Relaxed structures: W3Se3S2Te

Shear strain was applied to W3Se3S2Te between [100] and [010]. The strain is the decrease of the right angle between them, in hundredths of a radian. Indices refer to the conventional cell of the ordered crystal (Cm). Only the atoms relaxed in the strained cells.

W3Se3S2Te (Cm), relaxed in LDA (GPAW):
{"group": "Cm", "cell": {"a": 5.615, "b": 9.73, "c": 6.7, "beta": 107.05}, "sites": [["S", "4b", 0.2484, 0.3331, 0.7554], ["Se", "2a", 0.2399, 0, 0.737], ["Se", "4b", 0.4227, 0.3329, 0.2562], ["Te", "2a", 0.4334, 0, 0.284], ["W", "2a", 0.4884, 0.5, 0.9921], ["W", "4b", 0.0012, 0.3293, 0.991]]}

W3Se3S2Te (Cm), +2.25% shear strain between [100] and [010], relaxed in HSE06+D3 (VASP):
9
Lattice="-2.8767 -4.9201 -0.0004 -2.7667 4.8566 -0.0004 1.9723 0.0222 -6.5946" pbc="T T T"
Se -1.83 -3.274 -4.956
Se -1.754 3.238 -4.956
Te -1.788 -0.017 -4.775
Se -3.768 -0.04 -1.682
S -0.957 -1.639 -1.568
S -0.919 1.623 -1.568
W -2.816 -1.708 -0.055
W -0.051 -0.007 -0.05
W -2.777 1.635 -0.055

W3Se3S2Te (Cm), +2.25% shear strain between [100] and [010], relaxed in rev-vdW-DF2 (VASP):
9
Lattice="-2.9099 -4.9781 -0.0002 -2.7986 4.9139 -0.0002 1.9954 0.0225 -6.5413" pbc="T T T"
Se -1.851 -3.311 -4.879
Se -1.774 3.275 -4.878
Te -1.807 -0.016 -4.702
Se -3.814 -0.04 -1.703
S -0.966 -1.659 -1.588
S -0.929 1.644 -1.588
W -2.846 -1.73 -0.058
W -0.055 -0.007 -0.052
W -2.807 1.656 -0.058

W3Se3S2Te (Cm), +2.25% shear strain between [100] and [010], relaxed in r2SCAN+D3(BJ) (VASP):
9
Lattice="-2.9075 -4.9737 -0.0011 -2.7963 4.9096 -0.0011 1.9918 0.0224 -6.5419" pbc="T T T"
Se -1.851 -3.309 -4.901
Se -1.775 3.273 -4.9
Te -1.808 -0.017 -4.726
Se -3.809 -0.04 -1.68
S -0.966 -1.658 -1.572
S -0.928 1.642 -1.572
W -2.843 -1.73 -0.057
W -0.057 -0.007 -0.051
W -2.804 1.656 -0.057

W3Se3S2Te (Cm), +4.5% shear strain between [100] and [010], relaxed in HSE06+D3 (VASP):
9
Lattice="-2.9317 -4.9519 -0.0004 -2.7117 4.8249 -0.0004 1.9723 0.0444 -6.5946" pbc="T T T"
Se -1.868 -3.292 -4.957
Se -1.716 3.22 -4.956
Te -1.788 -0.034 -4.775
Se -3.768 -0.08 -1.682
S -0.976 -1.646 -1.568
S -0.901 1.616 -1.567
W -2.835 -1.744 -0.055
W -0.05 -0.013 -0.05
W -2.758 1.598 -0.056

W3Se3S2Te (Cm), +4.5% shear strain between [100] and [010], relaxed in rev-vdW-DF2 (VASP):
9
Lattice="-2.9655 -5.0102 -0.0002 -2.743 4.8818 -0.0002 1.9954 0.0449 -6.5413" pbc="T T T"
Se -1.889 -3.329 -4.879
Se -1.735 3.258 -4.879
Te -1.807 -0.033 -4.702
Se -3.814 -0.081 -1.703
S -0.985 -1.667 -1.587
S -0.911 1.636 -1.587
W -2.866 -1.767 -0.058
W -0.054 -0.015 -0.052
W -2.788 1.618 -0.059

W3Se3S2Te (Cm), +4.5% shear strain between [100] and [010], relaxed in r2SCAN+D3(BJ) (VASP):
9
Lattice="-2.9631 -5.0058 -0.0011 -2.7407 4.8775 -0.001 1.9918 0.0449 -6.5419" pbc="T T T"
Se -1.89 -3.327 -4.901
Se -1.737 3.255 -4.901
Te -1.809 -0.034 -4.726
Se -3.81 -0.081 -1.68
S -0.985 -1.666 -1.571
S -0.909 1.634 -1.571
W -2.863 -1.767 -0.057
W -0.056 -0.014 -0.051
W -2.785 1.619 -0.057

W3Se3S2Te (Cm), +6.75% shear strain between [100] and [010], relaxed in HSE06+D3 (VASP):
9
Lattice="-2.9867 -4.9836 -0.0004 -2.6567 4.7932 -0.0004 1.9723 0.0666 -6.5946" pbc="T T T"
Se -1.907 -3.31 -4.957
Se -1.678 3.203 -4.957
Te -1.788 -0.05 -4.775
Se -3.768 -0.119 -1.683
S -0.995 -1.654 -1.567
S -0.883 1.608 -1.567
W -2.854 -1.78 -0.055
W -0.049 -0.02 -0.051
W -2.738 1.561 -0.056

W3Se3S2Te (Cm), +6.75% shear strain between [100] and [010], relaxed in rev-vdW-DF2 (VASP):
9
Lattice="-3.0212 -5.0423 -0.0002 -2.6873 4.8497 -0.0002 1.9954 0.0674 -6.5413" pbc="T T T"
Se -1.928 -3.347 -4.88
Se -1.697 3.241 -4.879
Te -1.807 -0.049 -4.702
Se -3.814 -0.121 -1.703
S -1.005 -1.674 -1.586
S -0.892 1.628 -1.586
W -2.885 -1.805 -0.058
W -0.053 -0.022 -0.052
W -2.768 1.58 -0.059

W3Se3S2Te (Cm), +6.75% shear strain between [100] and [010], relaxed in r2SCAN+D3(BJ) (VASP):
9
Lattice="-3.0187 -5.0379 -0.0011 -2.6852 4.8454 -0.001 1.9918 0.0673 -6.5419" pbc="T T T"
Se -1.928 -3.345 -4.902
Se -1.699 3.238 -4.901
Te -1.809 -0.05 -4.726
Se -3.81 -0.121 -1.68
S -1.004 -1.673 -1.571
S -0.891 1.626 -1.57
W -2.882 -1.804 -0.057
W -0.055 -0.021 -0.051
W -2.765 1.582 -0.057

W3Se3S2Te (Cm), +6.75% shear strain between [100] and [010], relaxed in LDA (GPAW):
9
Lattice="-2.9715 -4.9593 -0.0007 -2.6432 4.7698 -0.0006 1.9615 0.0663 -6.4056" pbc="T T T"
Se -1.898 -3.292 -4.767
Se -1.67 3.187 -4.766
Te -1.779 -0.049 -4.587
Se -3.751 -0.118 -1.686
S -0.988 -1.646 -1.566
S -0.878 1.601 -1.565
W -2.84 -1.771 -0.058
W -0.047 -0.022 -0.051
W -2.725 1.55 -0.059
